Relaxed structures: In6Al7

Films of In6Al7 with (10-11) faces were cut to different thicknesses. Each has the bulk's composition, and bare surfaces. The in-plane lattice was held at the bulk's, and all atoms relaxed.

The (10-11) surface of In6Al7 (R-3m), 4.8 Å film, relaxed in PBEsol:
13
Lattice="5.5648 0 0 -2.7824 10.2218 0 0 0 17.2875" pbc="T T F"
In 2.782 6.385 6.485
Al 0 7.295 6.749
In 2.782 9.358 7.032
In 0 4.48 7.983
Al 1.366 1.662 8.072
Al 4.199 1.662 8.072
Al 0 9.463 8.644
Al -1.417 7.042 9.215
Al 1.417 7.042 9.215
In 2.782 4.223 9.305
In 2.782 9.567 10.255
Al 2.782 1.408 10.539
In 0 2.319 10.803

The (10-11) surface of In6Al7 (R-3m), 9.5 Å film, relaxed in PBEsol:
26
Lattice="5.5648 0 0 -2.7824 10.2218 0 0 0 22.0491" pbc="T T F"
In 2.782 6.198 6.591
Al 0 7.572 6.896
In 2.782 9.39 7.22
In 0 4.562 7.774
Al 1.392 1.75 8.204
Al 4.173 1.75 8.204
Al 0 9.599 8.729
Al -1.403 7.09 9.199
Al 1.403 7.09 9.199
In 2.782 4.23 9.345
In 2.782 9.571 10.397
Al 2.782 1.385 10.594
In 0 2.524 10.8
In 0 5.42 11.249
Al 2.782 6.559 11.455
In 0 8.595 11.652
In 2.782 3.714 12.704
Al 1.403 0.854 12.85
Al 4.162 0.854 12.85
Al 2.782 8.567 13.32
Al -1.392 6.194 13.845
Al 1.392 6.194 13.845
In 0 3.382 14.275
In 0 8.776 14.829
Al 0 0.372 15.153
In 2.782 1.746 15.458

The (10-11) surface of In6Al7 (R-3m), 9.5 Å film, relaxed in r2SCAN:
26
Lattice="5.623 0 0 -2.8115 10.0445 0 0 0 22.0491" pbc="T T F"
In 2.811 6.316 6.42
Al 0 7.565 6.898
In 2.811 9.359 7.276
In 0 4.559 7.597
Al 1.405 1.801 8.267
Al 4.218 1.801 8.267
Al 0 9.507 8.791
In 2.811 4.244 9.123
Al -1.411 6.967 9.157
Al 1.411 6.967 9.157
In 2.811 9.323 10.445
Al 2.811 1.489 10.656
In 0 2.468 10.849
In 0 5.338 11.2
Al 2.811 6.317 11.393
In 0 8.528 11.605
Al 1.411 0.839 12.893
Al 4.212 0.839 12.893
In 2.811 3.562 12.926
Al 2.811 8.344 13.258
Al -1.405 6.005 13.782
Al 1.405 6.005 13.782
In 0 3.248 14.452
In 0 8.492 14.773
Al 0 0.241 15.151
In 2.811 1.49 15.629

The (10-11) surface of In6Al7 (R-3m), 14.3 Å film, relaxed in PBEsol:
39
Lattice="5.5648 0 0 -2.7824 10.2218 0 0 0 26.8107" pbc="T T F"
In 2.782 6.265 6.503
Al 0 7.451 6.812
In 2.782 9.385 7.132
In 0 4.483 7.617
Al 1.389 1.732 8.073
Al 4.175 1.732 8.073
Al 0 9.535 8.667
In 2.782 4.213 9.232
Al -1.392 7.052 9.162
Al 1.392 7.052 9.162
In 2.782 9.583 10.364
Al 2.782 1.368 10.541
In 0 2.547 10.679
In 0 5.442 11.295
Al 2.782 6.682 11.497
In 0 8.636 11.769
In 2.782 3.791 12.553
Al 1.388 0.93 12.913
Al 4.177 0.93 12.913
Al 2.782 8.703 13.405
Al -1.394 6.255 13.898
Al 1.394 6.255 13.898
In 0 3.393 14.257
In 0 8.771 15.041
Al 0 0.503 15.314
In 2.782 1.743 15.516
In 2.782 4.638 16.132
Al 0 5.817 16.27
In 2.782 7.823 16.446
Al 1.39 0.133 17.649
Al 4.174 0.133 17.649
In 0 2.972 17.579
Al 0 7.872 18.143
Al -1.393 5.453 18.737
Al 1.393 5.453 18.737
In 2.782 2.701 19.194
In 2.782 8.022 19.678
Al 0 9.955 19.999
In 0 0.92 20.307

The (10-11) surface of In6Al7 (R-3m), 14.3 Å film, relaxed in r2SCAN:
39
Lattice="5.623 0 0 -2.8115 10.0445 0 0 0 26.8107" pbc="T T F"
In 2.811 6.262 6.422
Al 0 7.382 6.857
In 2.811 9.312 7.155
In 0 4.427 7.565
Al 1.409 1.737 8.161
Al 4.214 1.737 8.161
Al 0 9.402 8.731
In 2.811 4.166 9.184
Al -1.407 6.912 9.161
Al 1.407 6.912 9.161
In 2.811 9.348 10.411
Al 2.811 1.401 10.606
In 0 2.452 10.746
In 0 5.347 11.284
Al 2.811 6.484 11.479
In 0 8.522 11.781
In 2.811 3.709 12.581
Al 1.41 0.921 12.952
Al 4.213 0.921 12.952
Al 2.811 8.552 13.405
Al -1.401 6.139 13.859
Al 1.401 6.139 13.859
In 0 3.351 14.23
In 0 8.583 15.03
Al 0 0.576 15.331
In 2.811 1.713 15.527
In 2.811 4.608 16.065
Al 0 5.659 16.205
In 2.811 7.756 16.4
Al 1.405 0.149 17.65
Al 4.218 0.149 17.65
In 0 2.894 17.626
Al 0 7.703 18.08
Al -1.403 5.323 18.65
Al 1.403 5.323 18.65
In 2.811 2.633 19.245
In 2.811 7.792 19.656
Al 0 9.722 19.953
In 0 0.798 20.389
